Relaxed structures: HfZrS3Se

In HfZrS3Se, one Se atom in 4 was replaced by P or Bi. All runs used one cell of 24 atoms, in which the atoms and the lattice relaxed.

P substituting for Se in HfZrS3Se (P3m1), 1 in 4, spin-polarized, relaxed in PBE+D3(BJ) (GPAW):
{"group": "P3m1", "cell": {"a": 7.26, "c": 11.489}, "sites": [["Hf", "1c", "2/3", "1/3", 0.9926], ["Hf", "3d", 0.1637, 0.3273, 0.994], ["P", "1a", 0, 0, 0.1287], ["S", "1a", 0, 0, 0.6287], ["S", "1b", "1/3", "2/3", 0.375], ["S", "1b", "1/3", "2/3", 0.8713], ["S", "3d", 0.3307, 0.1654, 0.3734], ["S", "3d", 0.3356, 0.1678, 0.8681], ["S", "3d", 0.5009, 0.0018, 0.6277], ["Se", "3d", 0.5005, 0.001, 0.1367], ["Zr", "1c", "2/3", "1/3", 0.4988], ["Zr", "3d", 0.1666, 0.3333, 0.5018]]}

Bi substituting for Se in HfZrS3Se (P3m1), 1 in 4, relaxed in PBE+D3(BJ) (GPAW):
{"group": "P3m1", "cell": {"a": 7.232, "c": 11.912}, "sites": [["Bi", "1a", 0, 0, 0.1659], ["Hf", "1c", "2/3", "1/3", 0.9888], ["Hf", "3d", 0.1689, 0.3378, 0.9803], ["S", "1a", 0, 0, 0.629], ["S", "1b", "1/3", "2/3", 0.3821], ["S", "1b", "1/3", "2/3", 0.861], ["S", "3d", 0.3307, 0.1653, 0.3811], ["S", "3d", 0.3359, 0.1679, 0.8659], ["S", "3d", 0.5012, 0.0024, 0.6289], ["Se", "3d", 0.0017, 0.5009, 0.1271], ["Zr", "1c", "2/3", "1/3", 0.5019], ["Zr", "3d", 0.1672, 0.3344, 0.5071]]}
